Relaxed structures: FeVN2Cl2

The amount of S in FeVN2Cl2 was varied, by putting it in place of one N atom in cells of 24 and 12 atoms. In each cell the atoms and the lattice relaxed.

S substituting for N in FeVN2Cl2 (P-6m2), 12.5% S, spin-polarized, relaxed in rev-vdW-DF2 (VASP):
{"group": "P3m1", "cell": {"a": 6.285, "c": 11.303}, "sites": [["Cl", "1b", "1/3", "2/3", 0.1181], ["Cl", "1b", "1/3", "2/3", 0.8342], ["Cl", "3d", 0.3328, 0.1664, 0.8413], ["Cl", "3d", 0.3352, 0.1676, 0.1204], ["Fe", "1a", 0, 0, 0.982], ["Fe", "3d", 0.5001, 0.0002, 0.9796], ["N", "1a", 0, 0, 0.5966], ["N", "3d", 0.0153, 0.5076, 0.4628], ["N", "3d", 0.5087, 0.0174, 0.5911], ["S", "1a", 0, 0, 0.3679], ["V", "1b", "1/3", "2/3", 0.5498], ["V", "3d", 0.312, 0.156, 0.5219]]}
